Relaxed structures: MoAl5

In MoAl5, one Al atom in 40 (next to 9 Al and 3 Mo) was replaced by Ni, Ga or As. All runs used one cell of 48 atoms, in which the atoms and the lattice relaxed.

MoAl5 (R-3c), relaxed in r2SCAN+rVV10:
{"group": "R-3c", "cell": {"a": 4.897, "c": 26.172}, "sites": [["Al", "12c", 0, 0, 0.169], ["Al", "18e", 0, 0.3437, 0.25], ["Mo", "6b", 0, 0, 0]]}

MoAl5 (R-3c), relaxed in HISS:
{"group": "R-3c", "cell": {"a": 4.9, "c": 26.016}, "sites": [["Al", "12c", 0, 0, 0.1696], ["Al", "18e", 0, 0.3475, 0.75], ["Mo", "6b", 0, 0, 0]]}

Ni substituting for Al (next to 9 Al and 3 Mo) in MoAl5 (R-3c), 1 in 40, relaxed in r2SCAN:
{"group": "R3", "cell": {"a": 9.812, "c": 26.025}, "sites": [["Al", "3a", 0, 0, 0.1694], ["Al", "3a", 0, 0, 0.3313], ["Al", "3a", 0, 0, 0.6694], ["Al", "9b", 0.0001, 0.4995, 0.8308], ["Al", "9b", 0.0008, 0.1708, 0.2505], ["Al", "9b", 0.0019, 0.836, 0.7528], ["Al", "9b", 0.0021, 0.6727, 0.2498], ["Al", "9b", 0.0044, 0.3376, 0.4168], ["Al", "9b", 0.0076, 0.8372, 0.4176], ["Al", "9b", 0.0094, 0.1625, 0.9136], ["Al", "9b", 0.1659, 0.3337, 0.6635], ["Al", "9b", 0.1666, 0.3334, 0.0026], ["Al", "9b", 0.1676, 0.1639, 0.0833], ["Al", "9b", 0.1676, 0.0024, 0.5826], ["Al", "9b", 0.1739, 0.8257, 0.5026], ["Mo", "3a", 0, 0, 0.5004], ["Mo", "3a", 0, 0, 0], ["Mo", "9b", 0.1668, 0.8324, 0.3337], ["Mo", "9b", 0.1719, 0.828, 0.8335], ["Ni", "3a", 0, 0, 0.8289]]}

Ni substituting for Al (next to 9 Al and 3 Mo) in MoAl5 (R-3c), 1 in 40, relaxed in PBEsol:
{"group": "R3", "cell": {"a": 9.826, "c": 25.967}, "sites": [["Al", "3a", 0, 0, 0.1694], ["Al", "3a", 0, 0, 0.6696], ["Al", "3a", 0, 0, 0.8311], ["Al", "9b", 0.0005, 0.1717, 0.7505], ["Al", "9b", 0.002, 0.8359, 0.2528], ["Al", "9b", 0.0026, 0.6739, 0.7498], ["Al", "9b", 0.0051, 0.3384, 0.9168], ["Al", "9b", 0.0088, 0.8381, 0.9177], ["Al", "9b", 0.0111, 0.1628, 0.4136], ["Al", "9b", 0.1658, 0.3337, 0.1633], ["Al", "9b", 0.1661, 0.3334, 0.6639], ["Al", "9b", 0.1666, 0.8332, 0.5028], ["Al", "9b", 0.1673, 0.0027, 0.0825], ["Al", "9b", 0.1678, 0.1631, 0.5832], ["Al", "9b", 0.1747, 0.8249, 0.0028], ["Mo", "3a", 0, 0, 0.0004], ["Mo", "3a", 0, 0, 0.4999], ["Mo", "9b", 0.1671, 0.8326, 0.8336], ["Mo", "9b", 0.1717, 0.828, 0.3335], ["Ni", "3a", 0, 0, 0.3289]]}

Ni substituting for Al (next to 9 Al and 3 Mo) in MoAl5 (R-3c), 1 in 40, relaxed in r2SCAN+rVV10:
{"group": "R3", "cell": {"a": 9.795, "c": 26.0}, "sites": [["Al", "3a", 0, 0, 0.3307], ["Al", "3a", 0, 0, 0.6686], ["Al", "3a", 0, 0, 0.8306], ["Al", "9b", 0, 0.4999, 0.3308], ["Al", "9b", 0.0002, 0.3292, 0.2499], ["Al", "9b", 0.0004, 0.4992, 0.6698], ["Al", "9b", 0.0023, 0.1676, 0.4174], ["Al", "9b", 0.0036, 0.8361, 0.9167], ["Al", "9b", 0.0058, 0.6687, 0.4168], ["Al", "9b", 0.0148, 0.5076, 0.8308], ["Al", "9b", 0.1625, 0.0092, 0.0864], ["Al", "9b", 0.1635, 0.496, 0.4162], ["Al", "9b", 0.1658, 0.1639, 0.2472], ["Al", "9b", 0.1662, 0.3334, 0.5025], ["Al", "9b", 0.1704, 0.6741, 0.2491], ["Mo", "3a", 0, 0, 0], ["Mo", "3a", 0, 0, 0.4996], ["Mo", "9b", 0.001, 0.5009, 0.9997], ["Mo", "9b", 0.0104, 0.5053, 0.4998], ["Ni", "3a", 0, 0, 0.171]]}

Ni substituting for Al (next to 9 Al and 3 Mo) in MoAl5 (R-3c), 1 in 40, relaxed in HSE06:
{"group": "R3", "cell": {"a": 9.845, "c": 25.91}, "sites": [["Al", "3a", 0, 0, 0.3301], ["Al", "3a", 0, 0, 0.6692], ["Al", "3a", 0, 0, 0.83], ["Al", "9b", 0.0003, 0.5003, 0.3301], ["Al", "9b", 0.0004, 0.4992, 0.6705], ["Al", "9b", 0.0035, 0.1673, 0.4176], ["Al", "9b", 0.0051, 0.8373, 0.9168], ["Al", "9b", 0.006, 0.3393, 0.9165], ["Al", "9b", 0.0081, 0.6695, 0.4169], ["Al", "9b", 0.0166, 0.5086, 0.8302], ["Al", "9b", 0.1619, 0.4945, 0.4161], ["Al", "9b", 0.1632, 0.0125, 0.0865], ["Al", "9b", 0.1661, 0.3336, 0.5031], ["Al", "9b", 0.1666, 0.1647, 0.2469], ["Al", "9b", 0.1709, 0.1611, 0.5823], ["Mo", "3a", 0, 0, 0.0001], ["Mo", "3a", 0, 0, 0.4996], ["Mo", "9b", 0.0014, 0.5008, 0.9997], ["Mo", "9b", 0.012, 0.5061, 0.4998], ["Ni", "3a", 0, 0, 0.1717]]}

Ni substituting for Al (next to 9 Al and 3 Mo) in MoAl5 (R-3c), 1 in 40, relaxed in HISS:
{"group": "R3", "cell": {"a": 9.801, "c": 25.849}, "sites": [["Al", "3a", 0, 0, 0.33], ["Al", "3a", 0, 0, 0.6692], ["Al", "3a", 0, 0, 0.8301], ["Al", "9b", 0, 0.3275, 0.2498], ["Al", "9b", 0.0003, 0.5002, 0.3301], ["Al", "9b", 0.0004, 0.4992, 0.6705], ["Al", "9b", 0.0035, 0.1675, 0.4176], ["Al", "9b", 0.0049, 0.8372, 0.9168], ["Al", "9b", 0.0079, 0.6694, 0.4169], ["Al", "9b", 0.0161, 0.5083, 0.8302], ["Al", "9b", 0.1622, 0.4947, 0.4161], ["Al", "9b", 0.1631, 0.012, 0.0866], ["Al", "9b", 0.1661, 0.3337, 0.5031], ["Al", "9b", 0.1665, 0.1647, 0.2468], ["Al", "9b", 0.1708, 0.1613, 0.5823], ["Mo", "3a", 0, 0, 0.0001], ["Mo", "3a", 0, 0, 0.4995], ["Mo", "9b", 0.0013, 0.5008, 0.9997], ["Mo", "9b", 0.0121, 0.5062, 0.4998], ["Ni", "3a", 0, 0, 0.1719]]}

Ga substituting for Al (next to 9 Al and 3 Mo) in MoAl5 (R-3c), 1 in 40, relaxed in r2SCAN:
{"group": "R3", "cell": {"a": 9.815, "c": 26.167}, "sites": [["Al", "3a", 0, 0, 0.1693], ["Al", "3a", 0, 0, 0.6689], ["Al", "3a", 0, 0, 0.8309], ["Al", "9b", 0.0001, 0.4999, 0.169], ["Al", "9b", 0.0001, 0.1719, 0.7499], ["Al", "9b", 0.0003, 0.5002, 0.8311], ["Al", "9b", 0.0004, 0.5003, 0.331], ["Al", "9b", 0.0013, 0.5005, 0.669], ["Al", "9b", 0.0053, 0.8387, 0.9167], ["Al", "9b", 0.0053, 0.1669, 0.4166], ["Al", "9b", 0.0054, 0.667, 0.4166], ["Al", "9b", 0.0055, 0.3387, 0.9167], ["Al", "9b", 0.1614, 0.667, 0.917], ["Al", "9b", 0.1668, 0.0059, 0.0833], ["Al", "9b", 0.1668, 0.161, 0.5833], ["Ga", "3a", 0, 0, 0.3311], ["Mo", "3a", 0, 0, 0.4997], ["Mo", "3a", 0, 0, 0], ["Mo", "9b", 0.0001, 0.5001, 0.5], ["Mo", "9b", 0.1669, 0.334, 0.3333]]}

Ga substituting for Al (next to 9 Al and 3 Mo) in MoAl5 (R-3c), 1 in 40, relaxed in PBEsol:
{"group": "R3", "cell": {"a": 9.832, "c": 26.111}, "sites": [["Al", "3a", 0, 0, 0.3305], ["Al", "3a", 0, 0, 0.6693], ["Al", "3a", 0, 0, 0.8309], ["Al", "9b", 0.0001, 0.327, 0.25], ["Al", "9b", 0.0004, 0.673, 0.7501], ["Al", "9b", 0.0005, 0.8274, 0.2496], ["Al", "9b", 0.0067, 0.8399, 0.9167], ["Al", "9b", 0.0068, 0.1667, 0.4167], ["Al", "9b", 0.1606, 0.4938, 0.4167], ["Al", "9b", 0.1666, 0.3334, 0.6642], ["Al", "9b", 0.1666, 0.1604, 0.5833], ["Al", "9b", 0.1667, 0.833, 0.5025], ["Al", "9b", 0.1668, 0.0061, 0.0834], ["Al", "9b", 0.1668, 0.8331, 0.0025], ["Al", "9b", 0.1671, 0.3345, 0.1641], ["Ga", "3a", 0, 0, 0.1691], ["Mo", "3a", 0, 0, 0.0003], ["Mo", "3a", 0, 0, 0.5], ["Mo", "9b", 0.0006, 0.5002, 0.5001], ["Mo", "9b", 0.1667, 0.8333, 0.3334]]}

Ga substituting for Al (next to 9 Al and 3 Mo) in MoAl5 (R-3c), 1 in 40, relaxed in r2SCAN+rVV10:
{"group": "R3", "cell": {"a": 9.799, "c": 26.146}, "sites": [["Al", "3a", 0, 0, 0.3307], ["Al", "3a", 0, 0, 0.669], ["Al", "3a", 0, 0, 0.8311], ["Al", "9b", 0.0001, 0.3281, 0.25], ["Al", "9b", 0.0003, 0.6719, 0.7501], ["Al", "9b", 0.0004, 0.8283, 0.2497], ["Al", "9b", 0.0056, 0.8388, 0.9167], ["Al", "9b", 0.0057, 0.1668, 0.4167], ["Al", "9b", 0.1617, 0.4949, 0.4168], ["Al", "9b", 0.1666, 0.3334, 0.6644], ["Al", "9b", 0.1667, 0.1615, 0.5833], ["Al", "9b", 0.1667, 0.833, 0.5023], ["Al", "9b", 0.1668, 0.8331, 0.0022], ["Al", "9b", 0.1669, 0.0051, 0.0834], ["Al", "9b", 0.1671, 0.3346, 0.1644], ["Ga", "3a", 0, 0, 0.1688], ["Mo", "3a", 0, 0, 0.0003], ["Mo", "3a", 0, 0, 0.5], ["Mo", "9b", 0.0005, 0.5002, 0.5001], ["Mo", "9b", 0.1667, 0.8333, 0.3334]]}

Ga substituting for Al (next to 9 Al and 3 Mo) in MoAl5 (R-3c), 1 in 40, relaxed in HSE06:
{"group": "R3", "cell": {"a": 9.851, "c": 26.054}, "sites": [["Al", "3a", 0, 0, 0.1698], ["Al", "3a", 0, 0, 0.6695], ["Al", "3a", 0, 0, 0.8304], ["Al", "9b", 0.0001, 0.5, 0.1696], ["Al", "9b", 0.0001, 0.1737, 0.7499], ["Al", "9b", 0.0004, 0.5002, 0.8305], ["Al", "9b", 0.0004, 0.5004, 0.3304], ["Al", "9b", 0.0014, 0.5005, 0.6696], ["Al", "9b", 0.0071, 0.1669, 0.4166], ["Al", "9b", 0.0071, 0.8405, 0.9167], ["Al", "9b", 0.0073, 0.667, 0.4166], ["Al", "9b", 0.0074, 0.3406, 0.9167], ["Al", "9b", 0.1594, 0.6671, 0.917], ["Al", "9b", 0.1668, 0.1591, 0.5833], ["Al", "9b", 0.1668, 0.0079, 0.0833], ["Ga", "3a", 0, 0, 0.3305], ["Mo", "3a", 0, 0, 0.4997], ["Mo", "3a", 0, 0, 0], ["Mo", "9b", 0, 0.5, 0.5], ["Mo", "9b", 0.167, 0.3341, 0.3333]]}

Ga substituting for Al (next to 9 Al and 3 Mo) in MoAl5 (R-3c), 1 in 40, relaxed in HISS:
{"group": "R3", "cell": {"a": 9.808, "c": 25.987}, "sites": [["Al", "3a", 0, 0, 0.1697], ["Al", "3a", 0, 0, 0.3305], ["Al", "3a", 0, 0, 0.8302], ["Al", "9b", 0.0002, 0.3263, 0.7499], ["Al", "9b", 0.0003, 0.6738, 0.2501], ["Al", "9b", 0.0003, 0.8262, 0.7497], ["Al", "9b", 0.0076, 0.8408, 0.4167], ["Al", "9b", 0.0077, 0.1668, 0.9167], ["Al", "9b", 0.1597, 0.493, 0.9168], ["Al", "9b", 0.1667, 0.3334, 0.1637], ["Al", "9b", 0.1667, 0.1596, 0.0833], ["Al", "9b", 0.1667, 0.833, 0.0029], ["Al", "9b", 0.1668, 0.007, 0.5834], ["Al", "9b", 0.1668, 0.8331, 0.5029], ["Al", "9b", 0.1672, 0.3347, 0.6637], ["Ga", "3a", 0, 0, 0.6696], ["Mo", "3a", 0, 0, 0.5003], ["Mo", "3a", 0, 0, 0], ["Mo", "9b", 0.0006, 0.5003, 0.0001], ["Mo", "9b", 0.1667, 0.3333, 0.8334]]}

As substituting for Al (next to 9 Al and 3 Mo) in MoAl5 (R-3c), 1 in 40, relaxed in r2SCAN:
{"group": "R3", "cell": {"a": 9.809, "c": 26.273}, "sites": [["Al", "3a", 0, 0, 0.1697], ["Al", "3a", 0, 0, 0.3314], ["Al", "3a", 0, 0, 0.8298], ["Al", "9b", 0.0004, 0.3265, 0.7502], ["Al", "9b", 0.0006, 0.1717, 0.2505], ["Al", "9b", 0.0006, 0.6715, 0.2503], ["Al", "9b", 0.0028, 0.8303, 0.7496], ["Al", "9b", 0.0061, 0.839, 0.4166], ["Al", "9b", 0.0066, 0.1669, 0.9164], ["Al", "9b", 0.1659, 0.1618, 0.0838], ["Al", "9b", 0.1662, 0.8318, 0.5018], ["Al", "9b", 0.1666, 0.3337, 0.1646], ["Al", "9b", 0.1668, 0.0036, 0.5826], ["Al", "9b", 0.167, 0.3341, 0.0026], ["Al", "9b", 0.1697, 0.3402, 0.6646], ["As", "3a", 0, 0, 0.6646], ["Mo", "3a", 0, 0, 0.0001], ["Mo", "3a", 0, 0, 0.4998], ["Mo", "9b", 0.1676, 0.3358, 0.3336], ["Mo", "9b", 0.1676, 0.3353, 0.8341]]}

As substituting for Al (next to 9 Al and 3 Mo) in MoAl5 (R-3c), 1 in 40, relaxed in PBEsol:
{"group": "R3", "cell": {"a": 9.829, "c": 26.207}, "sites": [["Al", "3a", 0, 0, 0.1704], ["Al", "3a", 0, 0, 0.6689], ["Al", "3a", 0, 0, 0.8301], ["Al", "9b", 0.0004, 0.4997, 0.169], ["Al", "9b", 0.0007, 0.5003, 0.3306], ["Al", "9b", 0.0011, 0.5015, 0.8312], ["Al", "9b", 0.0041, 0.1665, 0.4172], ["Al", "9b", 0.0051, 0.8392, 0.9162], ["Al", "9b", 0.0061, 0.6675, 0.4164], ["Al", "9b", 0.0063, 0.5027, 0.669], ["Al", "9b", 0.0082, 0.3412, 0.9164], ["Al", "9b", 0.1611, 0.4941, 0.4162], ["Al", "9b", 0.1623, 0.6693, 0.9171], ["Al", "9b", 0.1669, 0.1602, 0.5833], ["Al", "9b", 0.167, 0.0078, 0.0837], ["As", "3a", 0, 0, 0.3344], ["Mo", "3a", 0, 0, 0.5002], ["Mo", "3a", 0, 0, 0], ["Mo", "9b", 0.0014, 0.5004, 0.9997], ["Mo", "9b", 0.002, 0.5011, 0.4993]]}

As substituting for Al (next to 9 Al and 3 Mo) in MoAl5 (R-3c), 1 in 40, relaxed in r2SCAN+rVV10:
{"group": "R3", "cell": {"a": 9.792, "c": 26.252}, "sites": [["Al", "3a", 0, 0, 0.1701], ["Al", "3a", 0, 0, 0.6685], ["Al", "3a", 0, 0, 0.8303], ["Al", "9b", 0.0004, 0.5, 0.1687], ["Al", "9b", 0.0007, 0.5004, 0.3308], ["Al", "9b", 0.0012, 0.5016, 0.8316], ["Al", "9b", 0.0035, 0.1668, 0.4175], ["Al", "9b", 0.0041, 0.8381, 0.9162], ["Al", "9b", 0.0047, 0.6673, 0.4163], ["Al", "9b", 0.0068, 0.503, 0.6687], ["Al", "9b", 0.007, 0.3399, 0.9164], ["Al", "9b", 0.1624, 0.4951, 0.4161], ["Al", "9b", 0.1639, 0.6695, 0.917], ["Al", "9b", 0.1669, 0.0065, 0.0835], ["Al", "9b", 0.1672, 0.1612, 0.5834], ["As", "3a", 0, 0, 0.3356], ["Mo", "3a", 0, 0, 0.5002], ["Mo", "3a", 0, 0, 0.9999], ["Mo", "9b", 0.0019, 0.5009, 0.4992], ["Mo", "9b", 0.0028, 0.5011, 0.9997]]}

As substituting for Al (next to 9 Al and 3 Mo) in MoAl5 (R-3c), 1 in 40, relaxed in HSE06:
{"group": "R3", "cell": {"a": 9.845, "c": 26.154}, "sites": [["Al", "3a", 0, 0, 0.3289], ["Al", "3a", 0, 0, 0.6704], ["Al", "3a", 0, 0, 0.8309], ["Al", "9b", 0.0005, 0.3244, 0.2503], ["Al", "9b", 0.0005, 0.1734, 0.7506], ["Al", "9b", 0.0008, 0.6734, 0.7504], ["Al", "9b", 0.0031, 0.829, 0.2494], ["Al", "9b", 0.0081, 0.8408, 0.9166], ["Al", "9b", 0.0086, 0.167, 0.4164], ["Al", "9b", 0.1661, 0.8314, 0.0024], ["Al", "9b", 0.1661, 0.16, 0.5839], ["Al", "9b", 0.1662, 0.0048, 0.0827], ["Al", "9b", 0.1664, 0.3338, 0.664], ["Al", "9b", 0.1669, 0.3339, 0.5032], ["Al", "9b", 0.1696, 0.3401, 0.164], ["As", "3a", 0, 0, 0.1647], ["Mo", "3a", 0, 0, 0.5], ["Mo", "3a", 0, 0, 0.9998], ["Mo", "9b", 0.1672, 0.3351, 0.8336], ["Mo", "9b", 0.1678, 0.3356, 0.3342]]}

As substituting for Al (next to 9 Al and 3 Mo) in MoAl5 (R-3c), 1 in 40, relaxed in HISS:
{"group": "R3", "cell": {"a": 9.799, "c": 26.097}, "sites": [["Al", "3a", 0, 0, 0.1691], ["Al", "3a", 0, 0, 0.3295], ["Al", "3a", 0, 0, 0.671], ["Al", "9b", 0.0004, 0.4998, 0.6693], ["Al", "9b", 0.0004, 0.5002, 0.8301], ["Al", "9b", 0.0014, 0.502, 0.331], ["Al", "9b", 0.0048, 0.1662, 0.9174], ["Al", "9b", 0.0062, 0.8399, 0.4161], ["Al", "9b", 0.0063, 0.6673, 0.9162], ["Al", "9b", 0.007, 0.503, 0.1692], ["Al", "9b", 0.0092, 0.342, 0.4164], ["Al", "9b", 0.1605, 0.4931, 0.916], ["Al", "9b", 0.1631, 0.67, 0.4173], ["Al", "9b", 0.1669, 0.0083, 0.5835], ["Al", "9b", 0.1677, 0.1594, 0.0834], ["As", "3a", 0, 0, 0.836], ["Mo", "3a", 0, 0, 0.0004], ["Mo", "3a", 0, 0, 0.4999], ["Mo", "9b", 0.0022, 0.501, 0.999], ["Mo", "9b", 0.0031, 0.5012, 0.4997]]}
